Relaxed structures: Rb2MnCu2Te4

The outermost plane of Te on both faces of a (110) film of Rb2MnCu2Te4 was replaced by S or Se. The film has 18 atoms in its cell. They relaxed, at the in-plane lattice that an earlier step gave it.

A (110) film of Rb2MnCu2Te4, about 8 Å thick (on the ordered crystal's own axes), spin-polarized, relaxed in PBEsol:
18
Lattice="7.0199 0.0052 0 -3.2514 9.7295 0 0 0 20.3284" pbc="T T F"
Te 6.335 0.66 6.005
Rb 2.708 2.952 6.788
Cu 2.518 8.495 7.424
Te -0.755 3.595 8.268
Mn 5.917 1.132 8.425
Te 2.047 6.341 8.405
Rb -1.462 7.13 9.03
Te 3.563 0.874 9.646
Cu 1.939 8.451 9.856
Cu 5.448 2.606 10.473
Te 0.055 0.448 10.682
Rb 1.829 3.922 11.298
Mn 4.721 0.195 11.903
Te 5.34 4.715 11.923
Te 1.121 7.457 12.061
Cu 4.869 2.562 12.904
Rb -2.341 8.1 13.541
Te 4.303 0.667 14.323

A (110) film of Rb2MnCu2Te4, about 8 Å thick (on the ordered crystal's own axes), spin-polarized, relaxed in r2SCAN:
18
Lattice="7.0199 0.0052 0 -3.2514 9.7295 0 0 0 20.3284" pbc="T T F"
Te 6.245 0.616 5.863
Rb 2.698 2.86 6.61
Cu 2.47 8.464 7.333
Te -0.755 3.644 8.234
Mn 5.96 1.12 8.36
Te 2.116 6.326 8.402
Rb -1.423 7.184 9.024
Te 3.535 0.891 9.615
Cu 1.932 8.435 9.853
Cu 5.454 2.622 10.475
Te 0.083 0.431 10.714
Rb 1.79 3.867 11.305
Te 5.271 4.73 11.926
Mn 4.678 0.207 11.968
Te 1.122 7.407 12.095
Cu 4.917 2.592 12.995
Rb -2.331 8.192 13.718
Te 4.393 0.711 14.466

A (110) film of Rb2MnCu2Te4, about 8 Å thick (on the ordered crystal's own axes), with S for the outermost Te, spin-polarized, relaxed in PBEsol:
18
Lattice="7.0199 0.0052 0 -3.2514 9.7295 0 0 0 21.3038" pbc="T T F"
S -0.054 0.518 7.118
Rb 2.334 2.936 7.397
Cu 2.931 8.496 8.019
Te -1.083 3.604 8.65
Mn 5.991 1.14 8.939
Te 2.255 6.354 8.857
Rb -1.271 7.078 9.599
Te 3.589 0.729 10.054
Cu 2.102 8.419 10.388
Cu 5.284 2.637 10.916
Te 0.029 0.593 11.25
Rb 1.637 3.974 11.705
Mn 4.647 0.187 12.365
Te 5.131 4.703 12.447
Te 1.45 7.448 12.654
Cu 4.456 2.56 13.285
Rb -1.967 8.115 13.907
S 3.672 0.804 14.186

A (110) film of Rb2MnCu2Te4, about 8 Å thick (on the ordered crystal's own axes), with S for the outermost Te, spin-polarized, relaxed in r2SCAN:
18
Lattice="7.0199 0.0052 0 -3.2514 9.7295 0 0 0 21.3038" pbc="T T F"
S -0.03 0.459 6.998
Rb 2.388 2.898 7.222
Cu 2.933 8.466 7.948
Te -1.018 3.668 8.64
Te 2.221 6.352 8.842
Mn 6.041 1.149 8.869
Rb -1.303 7.155 9.63
Te 3.579 0.772 10.016
Cu 2.082 8.406 10.391
Cu 5.305 2.65 10.913
Te 0.039 0.55 11.288
Rb 1.669 3.897 11.674
Mn 4.597 0.178 12.434
Te 5.165 4.705 12.462
Te 1.385 7.383 12.664
Cu 4.453 2.59 13.356
Rb -2.021 8.153 14.082
S 3.648 0.863 14.306

A (110) film of Rb2MnCu2Te4, about 8 Å thick (on the ordered crystal's own axes), with Se for the outermost Te, spin-polarized, relaxed in PBEsol:
18
Lattice="7.0199 0.0052 0 -3.2514 9.7295 0 0 0 21.3038" pbc="T T F"
Se 6.834 0.543 6.883
Rb 2.476 2.974 7.371
Cu 2.799 8.481 7.996
Te -0.944 3.605 8.69
Mn 5.985 1.135 8.929
Te 2.161 6.345 8.889
Rb -1.351 7.122 9.555
Te 3.585 0.784 10.067
Cu 2.038 8.432 10.38
Cu 5.348 2.624 10.924
Te 0.033 0.538 11.237
Rb 1.717 3.93 11.748
Mn 4.653 0.192 12.375
Te 5.226 4.712 12.415
Te 1.311 7.446 12.614
Cu 4.587 2.575 13.308
Rb -2.109 8.078 13.933
Se 3.804 0.784 14.421

A (110) film of Rb2MnCu2Te4, about 8 Å thick (on the ordered crystal's own axes), with Se for the outermost Te, spin-polarized, relaxed in r2SCAN:
18
Lattice="7.0199 0.0052 0 -3.2514 9.7295 0 0 0 21.3038" pbc="T T F"
Se 6.839 0.477 6.758
Rb 2.491 2.919 7.201
Cu 2.799 8.444 7.924
Te -0.927 3.661 8.66
Mn 6.033 1.135 8.86
Te 2.178 6.329 8.892
Rb -1.344 7.188 9.56
Te 3.568 0.81 10.031
Cu 2.033 8.417 10.386
Cu 5.354 2.64 10.918
Te 0.05 0.512 11.273
Rb 1.711 3.863 11.743
Mn 4.605 0.192 12.444
Te 5.208 4.728 12.412
Te 1.294 7.391 12.643
Cu 4.588 2.613 13.38
Rb -2.124 8.132 14.103
Se 3.799 0.85 14.546
